Relaxed structures: CeRu2Si2

Biaxial strain was applied to CeRu2Si2 in the (100) plane. Positive strain is tensile. The atoms and the rest of the lattice relaxed, so that the only stress is the imposed one.

CeRu2Si2 (I4/mmm), -1% biaxial strain in the (100) plane, spin-polarized, relaxed in PBEsol:
{"group": "Immm", "cell": {"a": 4.113, "b": 4.194, "c": 9.506}, "sites": [["Ce", "2a", 0, 0, 0], ["Ru", "4j", 0, 0.5, 0.2524], ["Si", "4i", 0, 0, 0.3691]]}

CeRu2Si2 (I4/mmm), -2% biaxial strain in the (100) plane, spin-polarized, relaxed in PBEsol:
{"group": "Immm", "cell": {"a": 4.071, "b": 4.233, "c": 9.41}, "sites": [["Ce", "2a", 0, 0, 0], ["Ru", "4j", 0, 0.5, 0.2547], ["Si", "4i", 0, 0, 0.3697]]}

CeRu2Si2 (I4/mmm), -3% biaxial strain in the (100) plane, spin-polarized, relaxed in PBEsol:
{"group": "Immm", "cell": {"a": 4.03, "b": 4.271, "c": 9.314}, "sites": [["Ce", "2a", 0, 0, 0], ["Ru", "4j", 0, 0.5, 0.2569], ["Si", "4i", 0, 0, 0.3702]]}

CeRu2Si2 (I4/mmm), -3% biaxial strain in the (100) plane, other dimensions held, spin-polarized, relaxed in PBEsol:
{"group": "Immm", "cell": {"a": 4.03, "b": 4.154, "c": 9.314}, "sites": [["Ce", "2a", 0, 0, 0], ["Ru", "4j", 0, 0.5, 0.254], ["Si", "4i", 0, 0, 0.3714]]}
